Relaxed structures: W6RhPt

In W6RhPt, every W atom was replaced by Nb, Mo or Ta. Each began in the structure of W6RhPt, and the atoms and the lattice relaxed within its symmetry.

Nb6RhPt (P4/mmm), unstable to distortion according to a learned potential, relaxed in PBEsol (VASP):
{"group": "P4/mmm", "cell": {"a": 3.865, "c": 8.957}, "sites": [["Nb", "1c", 0.5, 0.5, 0], ["Nb", "1d", 0.5, 0.5, 0.5], ["Nb", "4i", 0, 0.5, 0.2513], ["Pt", "1b", 0, 0, 0.5], ["Rh", "1a", 0, 0, 0]]}

Mo6RhPt (P4/mmm), relaxed in PBEsol (VASP):
{"group": "P4/mmm", "cell": {"a": 3.915, "c": 7.827}, "sites": [["Mo", "1c", 0.5, 0.5, 0], ["Mo", "1d", 0.5, 0.5, 0.5], ["Mo", "4i", 0, 0.5, 0.248], ["Pt", "1b", 0, 0, 0.5], ["Rh", "1a", 0, 0, 0]]}

Ta6RhPt (P4/mmm), unstable to distortion according to a learned potential, relaxed in PBEsol (VASP):
{"group": "P4/mmm", "cell": {"a": 3.898, "c": 8.863}, "sites": [["Pt", "1b", 0, 0, 0.5], ["Rh", "1a", 0, 0, 0], ["Ta", "1c", 0.5, 0.5, 0], ["Ta", "1d", 0.5, 0.5, 0.5], ["Ta", "4i", 0, 0.5, 0.2505]]}

Ta6RhPt (P4/mmm), held on the lattice of W6RhPt, relaxed in r2SCAN (VASP):
{"group": "P4/mmm", "cell": {"a": 3.96, "c": 7.929}, "sites": [["Pt", "1b", 0, 0, 0.5], ["Rh", "1a", 0, 0, 0], ["Ta", "1c", 0.5, 0.5, 0], ["Ta", "1d", 0.5, 0.5, 0.5], ["Ta", "4i", 0, 0.5, 0.2474]]}

Ta6RhPt (P4/mmm), held on the lattice of W6RhPt, relaxed in PBEsol (VASP):
{"group": "P4/mmm", "cell": {"a": 3.941, "c": 7.882}, "sites": [["Pt", "1b", 0, 0, 0.5], ["Rh", "1a", 0, 0, 0], ["Ta", "1c", 0.5, 0.5, 0], ["Ta", "1d", 0.5, 0.5, 0.5], ["Ta", "4i", 0, 0.5, 0.2474]]}
